Relaxed structures from a DFT study of interstitial C in BN (P63/mmc)

They can include metastable forms and reference structures, such as a clean host or a free molecule. Learned potentials proposed many of the starting structures, and made any amorphous part.

A periodic cell (B48CN48, charge +1, atomic moments summing to 0.6 μB), relaxed in r2SCAN+rVV10:
97
Lattice="3.7508 -6.4965 6.5286 -7.5016 0 6.5286 -5.001 -8.662 0" pbc="T T T"
B -1.276 -0.775 1.305
N -3.723 -8.007 1.354
N -0.005 -1.48 1.356
B -2.511 -2.899 1.527
B -0.009 -2.912 1.509
B -2.519 -7.239 1.589
N -1.266 -3.627 1.583
B -1.277 -5.068 1.674
N -3.761 -3.596 1.673
N -2.544 -5.792 1.799
B -5.003 -7.625 1.865
B -3.74 -4.995 1.978
N -5.005 -5.542 2.5
C -5.006 -6.811 3.115
N -5.02 -7.128 4.586
B -3.772 -12.269 4.841
N -5.022 -11.534 4.847
N -2.523 -11.546 4.841
B -5.021 -10.098 4.799
B -2.514 -10.107 4.83
N -6.271 -9.363 4.791
N -3.772 -9.364 4.785
N -1.271 -9.383 4.841
B -6.321 -7.941 4.783
B -3.721 -7.942 4.791
N 1.226 -5.049 4.842
B -7.53 -10.098 4.861
N -8.775 -9.381 4.851
B -8.789 -7.941 4.862
B -1.259 -7.943 4.869
N -7.528 -7.212 4.887
N -2.516 -7.208 4.902
N -0.02 -7.216 4.856
B -0.019 -5.772 4.869
N -1.271 -5.044 4.931
B -1.269 -3.599 4.909
N -2.517 -2.874 4.936
B -5.028 -1.441 4.879
B -7.534 -5.766 4.975
B -2.512 -5.761 4.991
B -6.28 -3.59 5.015
B -3.767 -3.584 5.033
N -5.023 -2.883 4.977
B -5.022 -5.685 5.081
N -6.282 -5.039 5.109
N -3.762 -5.034 5.122
N -2.528 -14.494 7.868
B -11.23 -9.445 7.865
N 1.228 -7.966 7.921
N -9.985 -10.137 7.986
B -0.002 -7.213 8.011
B -3.734 -13.726 8.098
B -7.489 -11.548 8.146
N -7.496 -10.105 8.12
B -8.748 -9.391 8.056
B -6.247 -9.385 8.138
N -8.76 -7.944 8.084
N -6.254 -7.939 8.114
N -3.755 -7.926 8.101
N -1.254 -7.925 8.086
B -7.51 -7.223 8.135
B -5.007 -7.212 8.136
B -2.502 -7.205 8.113
N -5.006 -5.772 8.145
N -2.497 -5.767 8.136
N 0.007 -5.767 8.058
B -1.243 -5.047 8.13
N -6.255 -3.619 8.115
B -4.993 -2.908 8.091
N -6.233 -12.267 8.163
B -4.979 -11.551 8.215
N -4.993 -10.105 8.174
N -2.505 -10.077 8.236
B -3.755 -9.366 8.154
B -1.254 -9.358 8.182
N -7.521 -5.781 8.162
B -6.264 -5.059 8.153
B -3.748 -5.051 8.156
N -3.739 -3.614 8.151
N -3.712 -12.28 8.323
B -2.52 -11.482 8.515
N -8.777 -13.717 11.349
N -5.026 -7.221 11.345
B -7.531 -14.439 11.364
N -6.278 -13.718 11.382
B -8.775 -12.276 11.366
B -6.279 -12.276 11.4
N -7.525 -11.553 11.384
N -5.025 -11.552 11.449
B -7.522 -10.112 11.377
B -5.026 -10.107 11.421
N -6.274 -9.389 11.376
N -3.775 -9.384 11.432
B -6.272 -7.944 11.364
B -3.777 -7.94 11.373
N -2.524 -7.222 11.361
B -5.025 -5.775 11.355

A periodic cell (B48CN48, charge +1, atomic moments summing to 0.6 μB), relaxed in r2SCAN+rVV10:
97
Lattice="3.7508 -6.4965 6.5286 -7.5016 0 6.5286 -5.001 -8.662 0" pbc="T T T"
N -3.728 -8.029 1.318
B -5.027 -7.216 1.516
B -2.427 -7.217 1.513
N -4.976 -5.794 1.506
N -2.478 -5.796 1.526
B -3.727 -5.059 1.53
N -6.233 -7.949 1.631
B -1.221 -5.06 1.607
N -3.727 -3.623 1.581
N -1.231 -3.622 1.68
B -2.48 -2.896 1.654
N -2.478 -1.451 1.679
B -1.236 -0.734 1.728
B -3.726 -9.474 1.807
B 0.019 -2.912 1.775
N 0.015 -1.461 1.857
N -2.516 -11.519 4.737
B -7.498 -5.78 4.731
B -3.753 -12.265 4.812
B -2.505 -10.085 4.81
N -1.246 -9.372 4.818
B -8.769 -7.931 4.833
B -6.258 -7.946 4.848
B -1.237 -7.934 4.849
N -7.508 -7.226 4.782
N -5.003 -7.227 4.825
N -2.494 -7.221 4.834
B -4.998 -5.785 4.822
B -2.494 -5.78 4.847
N -6.247 -5.067 4.803
N -3.746 -5.066 4.829
N 1.257 -5.049 4.833
N -5.005 -11.55 4.879
B -5.013 -10.108 4.883
N -6.268 -9.388 4.899
N -3.76 -9.378 4.859
B -3.75 -7.94 4.856
N 0.019 -7.213 4.875
B 0.006 -5.771 4.869
N -1.247 -5.053 4.865
B -6.247 -3.634 4.91
B -3.745 -3.628 4.892
B -1.254 -3.61 4.892
N -2.508 -2.888 4.925
B -7.522 -10.105 4.958
N -4.996 -2.917 4.972
N -8.788 -9.376 5.062
B -4.981 -1.512 5.251
N -6.249 -0.955 5.755
C -11.252 -8.352 6.377
B -3.74 -13.713 8.12
N -6.226 -12.267 8.085
N -3.727 -12.273 8.075
B -7.474 -11.55 8.128
B -4.978 -11.544 8.077
B -2.484 -11.548 8.069
N -7.475 -10.104 8.142
N -4.975 -10.101 8.082
N -2.474 -10.11 8.086
B -6.222 -9.379 8.109
B -3.724 -9.38 8.091
B -1.227 -9.385 8.107
N -8.721 -7.946 8.141
N -6.221 -7.937 8.12
N -3.722 -7.938 8.104
N -1.224 -7.943 8.123
B -7.462 -7.216 8.129
B -4.969 -7.214 8.11
B -2.473 -7.215 8.101
B 0.022 -7.219 8.146
N -7.477 -5.777 8.13
N -4.975 -5.773 8.121
N -2.474 -5.774 8.089
N 0.023 -5.776 8.12
B -3.721 -5.056 8.124
B -1.228 -5.05 8.099
B -8.715 -9.393 8.211
B -6.222 -5.057 8.161
N -6.228 -3.615 8.248
N -3.724 -3.61 8.156
N -9.967 -10.12 8.348
B -4.969 -2.908 8.269
N -8.78 -13.65 11.146
N -6.222 -13.657 11.133
B -8.773 -12.212 11.133
B -6.226 -12.218 11.091
N -7.496 -11.513 11.145
N -4.978 -11.524 11.173
B -7.492 -10.08 11.281
B -4.99 -10.094 11.304
N -6.234 -9.366 11.354
B -6.226 -7.925 11.447
B -4.984 -5.754 11.383
N -3.741 -9.397 11.457
N -4.959 -7.203 11.582
B -7.5 -14.033 11.655
B -3.764 -7.999 11.764

A periodic cell (B48CN48, charge -1, atomic moments summing to 0.5 μB), relaxed in r2SCAN+rVV10:
97
Lattice="3.7508 -6.4965 6.5286 -7.5016 0 6.5286 -5.001 -8.662 0" pbc="T T T"
N 0.003 -1.422 1.321
B -3.765 -9.383 1.458
N -6.251 -7.931 1.51
N -3.748 -7.932 1.508
B -4.998 -7.215 1.538
B -1.23 -0.721 1.456
B -2.501 -7.216 1.589
N -5.001 -5.772 1.606
N -2.503 -5.776 1.611
B -3.748 -5.051 1.611
B -1.251 -5.038 1.642
N -3.754 -3.609 1.608
N -1.264 -3.62 1.638
B -2.487 -2.898 1.601
N -2.491 -1.443 1.575
B 0.001 -2.833 1.963
C -5.007 -10.95 3.478
B -5.011 -10.032 4.683
B -8.763 -7.923 4.945
N -0.004 -7.211 4.923
B -7.514 -5.757 4.926
B -5.012 -5.764 4.93
B -0.007 -5.774 4.946
N -6.261 -5.039 4.907
N -3.759 -5.04 4.929
B -6.26 -3.597 4.899
B -3.759 -3.595 4.934
N -5.008 -2.874 4.908
B -5.009 -1.43 4.914
B -3.729 -12.295 4.976
N -5.008 -11.601 4.961
N -2.508 -11.538 4.965
B -7.505 -10.075 4.995
B -2.516 -10.078 4.997
N -8.766 -9.365 4.964
N -1.253 -9.37 4.976
N -6.285 -9.343 5.042
N -3.736 -9.346 5.046
B -6.27 -7.923 5.002
B -3.755 -7.928 5.006
B -1.257 -7.929 4.963
N -7.52 -7.194 4.97
N -5.011 -7.2 4.961
N -2.504 -7.204 4.985
B -2.515 -5.771 4.958
N -1.263 -5.058 4.974
N 1.253 -5.063 4.951
B -1.287 -3.629 4.986
N -2.509 -2.874 4.973
B -3.743 -13.713 8.124
N -10.006 -10.106 8.11
N -3.741 -3.611 8.146
B -5.008 -2.898 8.138
N -6.246 -12.27 8.176
N -3.749 -12.267 8.163
B -7.5 -11.548 8.17
B -4.998 -11.544 8.184
B -2.496 -11.546 8.163
N -7.503 -10.105 8.19
N -5 -10.104 8.202
N -2.5 -10.104 8.184
B -8.761 -9.386 8.158
B -6.252 -9.381 8.191
B -3.75 -9.382 8.187
B -1.246 -9.384 8.167
N -8.751 -7.94 8.164
N -6.249 -7.939 8.202
N -3.745 -7.939 8.193
N -1.242 -7.94 8.18
B -7.501 -7.211 8.196
B -4.997 -7.217 8.185
B -2.492 -7.219 8.188
B 0.017 -7.223 8.152
N -7.499 -5.774 8.212
N -4.992 -5.778 8.164
N -2.492 -5.776 8.182
N 0.007 -5.774 8.155
B -3.746 -5.053 8.165
B -1.242 -5.054 8.175
B -6.245 -5.038 8.179
N -6.232 -3.62 8.173
B -7.509 -14.426 11.409
N -8.758 -13.703 11.412
N -6.263 -13.699 11.425
B -8.761 -12.258 11.445
B -6.261 -12.256 11.43
N -7.511 -11.536 11.436
N -5.012 -11.533 11.429
B -5.006 -10.091 11.425
N -6.258 -9.373 11.428
N -3.756 -9.374 11.395
B -6.255 -7.932 11.425
B -3.755 -7.935 11.41
N -5.005 -7.214 11.396
N -2.507 -7.206 11.398
B -4.999 -5.778 11.427
B -7.509 -10.092 11.457
